Relaxed structures: TiTaNi2Al4

In TiTaNi2Al4, a fraction x of the Al atoms was replaced by Si. Every composition used one cell of 8 atoms with 4 of these sites, and the atoms and the lattice relaxed.

TiTaNi2Al4 (Pmm2), relaxed in optB86b-vdW (VASP):
{"group": "Pmm2", "cell": {"a": 2.937, "b": 4.343, "c": 9.031}, "sites": [["Al", "1b", 0, 0.5, 0.229], ["Al", "1c", 0.5, 0, 0.294], ["Al", "1c", 0.5, 0, 0.7461], ["Al", "1d", 0.5, 0.5, 0.9477], ["Ni", "1a", 0, 0, 0.5265], ["Ni", "1b", 0, 0.5, 0.728], ["Ta", "1a", 0, 0, 0.0233], ["Ti", "1d", 0.5, 0.5, 0.5053]]}

TiTaNi2Al4 (Pmm2), relaxed in SCAN+rVV10 (VASP):
{"group": "Pmm2", "cell": {"a": 2.909, "b": 4.319, "c": 8.944}, "sites": [["Al", "1b", 0, 0.5, 0.2261], ["Al", "1c", 0.5, 0, 0.2951], ["Al", "1c", 0.5, 0, 0.7451], ["Al", "1d", 0.5, 0.5, 0.9474], ["Ni", "1a", 0, 0, 0.5269], ["Ni", "1b", 0, 0.5, 0.73], ["Ta", "1a", 0, 0, 0.0225], ["Ti", "1d", 0.5, 0.5, 0.507]]}

TiTaNi2Al4 (Pmm2), relaxed in HSE12 (our DFT code):
{"group": "Pmm2", "cell": {"a": 2.901, "b": 4.365, "c": 8.985}, "sites": [["Al", "1b", 0, 0.5, 0.2291], ["Al", "1c", 0.5, 0, 0.2928], ["Al", "1c", 0.5, 0, 0.7456], ["Al", "1d", 0.5, 0.5, 0.95], ["Ni", "1a", 0, 0, 0.526], ["Ni", "1b", 0, 0.5, 0.7286], ["Ta", "1a", 0, 0, 0.0227], ["Ti", "1d", 0.5, 0.5, 0.5053]]}

TiTaNi2Al4 (Pmm2), relaxed in LDA (SIESTA):
{"group": "Pmm2", "cell": {"a": 2.863, "b": 4.295, "c": 8.938}, "sites": [["Al", "1b", 0, 0.5, 0.2263], ["Al", "1c", 0.5, 0, 0.2965], ["Al", "1c", 0.5, 0, 0.7462], ["Al", "1d", 0.5, 0.5, 0.9466], ["Ni", "1a", 0, 0, 0.5274], ["Ni", "1b", 0, 0.5, 0.7283], ["Ta", "1a", 0, 0, 0.0239], ["Ti", "1d", 0.5, 0.5, 0.5046]]}

TiTaNi2Al3Si (Pmm2), relaxed in PBEsol (our DFT code):
{"group": "Pmm2", "cell": {"a": 3.375, "b": 3.854, "c": 8.581}, "sites": [["Al", "1b", 0, 0.5, 0.2531], ["Al", "1c", 0.5, 0, 0.2793], ["Al", "1c", 0.5, 0, 0.739], ["Ni", "1a", 0, 0, 0.5214], ["Ni", "1b", 0, 0.5, 0.7424], ["Si", "1d", 0.5, 0.5, 0.9427], ["Ta", "1a", 0, 0, 0.0092], ["Ti", "1d", 0.5, 0.5, 0.5128]]}

TiTaNi2Al2Si2 (Pmm2), relaxed in PBEsol (our DFT code):
{"group": "Pmm2", "cell": {"a": 3.582, "b": 3.776, "c": 8.025}, "sites": [["Al", "1c", 0.5, 0, 0.2634], ["Al", "1d", 0.5, 0.5, 0.9601], ["Ni", "1a", 0, 0, 0.5297], ["Ni", "1b", 0, 0.5, 0.7422], ["Si", "1b", 0, 0.5, 0.2622], ["Si", "1c", 0.5, 0, 0.7349], ["Ta", "1a", 0, 0, 0.9971], ["Ti", "1d", 0.5, 0.5, 0.5104]]}

TiTaNi2Al2Si2 (Pmm2), relaxed in optB86b-vdW (VASP):
{"group": "Pmm2", "cell": {"a": 3.607, "b": 3.788, "c": 8.097}, "sites": [["Al", "1c", 0.5, 0, 0.263], ["Al", "1d", 0.5, 0.5, 0.9587], ["Ni", "1a", 0, 0, 0.5299], ["Ni", "1b", 0, 0.5, 0.7426], ["Si", "1b", 0, 0.5, 0.2626], ["Si", "1c", 0.5, 0, 0.735], ["Ta", "1a", 0, 0, 0.9982], ["Ti", "1d", 0.5, 0.5, 0.5099]]}

TiTaNi2Al2Si2 (Pmm2), relaxed in SCAN+rVV10 (VASP):
{"group": "Pmm2", "cell": {"a": 3.532, "b": 3.804, "c": 8.052}, "sites": [["Al", "1c", 0.5, 0, 0.2612], ["Al", "1d", 0.5, 0.5, 0.9609], ["Ni", "1a", 0, 0, 0.5407], ["Ni", "1b", 0, 0.5, 0.7447], ["Si", "1b", 0, 0.5, 0.2559], ["Si", "1c", 0.5, 0, 0.7351], ["Ta", "1a", 0, 0, 0.9943], ["Ti", "1d", 0.5, 0.5, 0.5072]]}

TiTaNi2Al2Si2 (Pmm2), relaxed in HSE06 (our DFT code):
{"group": "Pmm2", "cell": {"a": 3.573, "b": 3.886, "c": 7.979}, "sites": [["Al", "1c", 0.5, 0, 0.258], ["Al", "1d", 0.5, 0.5, 0.9648], ["Ni", "1a", 0, 0, 0.5552], ["Ni", "1b", 0, 0.5, 0.7497], ["Si", "1b", 0, 0.5, 0.2534], ["Si", "1c", 0.5, 0, 0.7291], ["Ta", "1a", 0, 0, 0.9841], ["Ti", "1d", 0.5, 0.5, 0.5057]]}

TiTaNi2Al2Si2 (Pmm2), relaxed in HSE12 (our DFT code):
{"group": "Pmm2", "cell": {"a": 3.569, "b": 3.898, "c": 7.937}, "sites": [["Al", "1c", 0.5, 0, 0.2581], ["Al", "1d", 0.5, 0.5, 0.965], ["Ni", "1a", 0, 0, 0.5572], ["Ni", "1b", 0, 0.5, 0.7505], ["Si", "1b", 0, 0.5, 0.2527], ["Si", "1c", 0.5, 0, 0.728], ["Ta", "1a", 0, 0, 0.9824], ["Ti", "1d", 0.5, 0.5, 0.5061]]}

TiTaNi2Al2Si2 (Pmm2), relaxed in LDA (SIESTA):
{"group": "Pmm2", "cell": {"a": 3.558, "b": 3.731, "c": 7.944}, "sites": [["Al", "1c", 0.5, 0, 0.2645], ["Al", "1d", 0.5, 0.5, 0.9591], ["Ni", "1a", 0, 0, 0.5258], ["Ni", "1b", 0, 0.5, 0.7409], ["Si", "1b", 0, 0.5, 0.2656], ["Si", "1c", 0.5, 0, 0.7349], ["Ta", "1a", 0, 0, 0.9975], ["Ti", "1d", 0.5, 0.5, 0.5117]]}

TiTaNi2AlSi3 (Pmm2), relaxed in PBEsol (our DFT code):
{"group": "Pmm2", "cell": {"a": 3.515, "b": 3.654, "c": 8.301}, "sites": [["Al", "1b", 0, 0.5, 0.2636], ["Ni", "1a", 0, 0, 0.531], ["Ni", "1b", 0, 0.5, 0.7482], ["Si", "1c", 0.5, 0, 0.2725], ["Si", "1c", 0.5, 0, 0.7294], ["Si", "1d", 0.5, 0.5, 0.9394], ["Ta", "1a", 0, 0, 0.0098], ["Ti", "1d", 0.5, 0.5, 0.5061]]}

TiTaNi2AlSi3 (Pmm2), relaxed in LDA (SIESTA):
{"group": "Pmm2", "cell": {"a": 3.487, "b": 3.621, "c": 8.228}, "sites": [["Al", "1b", 0, 0.5, 0.2651], ["Ni", "1a", 0, 0, 0.5295], ["Ni", "1b", 0, 0.5, 0.747], ["Si", "1c", 0.5, 0, 0.2737], ["Si", "1c", 0.5, 0, 0.729], ["Si", "1d", 0.5, 0.5, 0.9388], ["Ta", "1a", 0, 0, 0.01], ["Ti", "1d", 0.5, 0.5, 0.5069]]}

TiTaNi2Si4 (Pmm2), relaxed in PBEsol (our DFT code):
{"group": "Pmm2", "cell": {"a": 3.465, "b": 3.592, "c": 8.45}, "sites": [["Ni", "1a", 0, 0, 0.5435], ["Ni", "1b", 0, 0.5, 0.7526], ["Si", "1b", 0, 0.5, 0.2638], ["Si", "1c", 0.5, 0, 0.2675], ["Si", "1c", 0.5, 0, 0.7242], ["Si", "1d", 0.5, 0.5, 0.9353], ["Ta", "1a", 0, 0, 0.0217], ["Ti", "1d", 0.5, 0.5, 0.4914]]}

TiTaNi2Si4 (Pmm2), relaxed in optB86b-vdW (VASP):
{"group": "Pmm2", "cell": {"a": 3.496, "b": 3.591, "c": 8.573}, "sites": [["Ni", "1a", 0, 0, 0.5453], ["Ni", "1b", 0, 0.5, 0.7535], ["Si", "1b", 0, 0.5, 0.264], ["Si", "1c", 0.5, 0, 0.2662], ["Si", "1c", 0.5, 0, 0.723], ["Si", "1d", 0.5, 0.5, 0.9345], ["Ta", "1a", 0, 0, 0.0237], ["Ti", "1d", 0.5, 0.5, 0.4898]]}

TiTaNi2Si4 (Pmm2), relaxed in SCAN+rVV10 (VASP):
{"group": "Pmm2", "cell": {"a": 3.437, "b": 3.596, "c": 8.492}, "sites": [["Ni", "1a", 0, 0, 0.5483], ["Ni", "1b", 0, 0.5, 0.7543], ["Si", "1b", 0, 0.5, 0.2604], ["Si", "1c", 0.5, 0, 0.2656], ["Si", "1c", 0.5, 0, 0.7245], ["Si", "1d", 0.5, 0.5, 0.9354], ["Ta", "1a", 0, 0, 0.021], ["Ti", "1d", 0.5, 0.5, 0.4905]]}

TiTaNi2Si4 (Pmm2), relaxed in HSE06 (our DFT code):
{"group": "Pmm2", "cell": {"a": 3.461, "b": 3.578, "c": 8.584}, "sites": [["Ni", "1a", 0, 0, 0.5491], ["Ni", "1b", 0, 0.5, 0.7555], ["Si", "1b", 0, 0.5, 0.2617], ["Si", "1c", 0.5, 0, 0.266], ["Si", "1c", 0.5, 0, 0.7222], ["Si", "1d", 0.5, 0.5, 0.9328], ["Ta", "1a", 0, 0, 0.0237], ["Ti", "1d", 0.5, 0.5, 0.4891]]}

TiTaNi2Si4 (Pmm2), relaxed in HSE12 (our DFT code):
{"group": "Pmm2", "cell": {"a": 3.45, "b": 3.575, "c": 8.574}, "sites": [["Ni", "1a", 0, 0, 0.5491], ["Ni", "1b", 0, 0.5, 0.7555], ["Si", "1b", 0, 0.5, 0.2614], ["Si", "1c", 0.5, 0, 0.2667], ["Si", "1c", 0.5, 0, 0.7218], ["Si", "1d", 0.5, 0.5, 0.9322], ["Ta", "1a", 0, 0, 0.0239], ["Ti", "1d", 0.5, 0.5, 0.4894]]}

TiTaNi2Si4 (Pmm2), relaxed in LDA (SIESTA):
{"group": "Pmm2", "cell": {"a": 3.444, "b": 3.558, "c": 8.364}, "sites": [["Ni", "1a", 0, 0, 0.5406], ["Ni", "1b", 0, 0.5, 0.7512], ["Si", "1b", 0, 0.5, 0.2658], ["Si", "1c", 0.5, 0, 0.2685], ["Si", "1c", 0.5, 0, 0.724], ["Si", "1d", 0.5, 0.5, 0.9347], ["Ta", "1a", 0, 0, 0.0218], ["Ti", "1d", 0.5, 0.5, 0.4934]]}
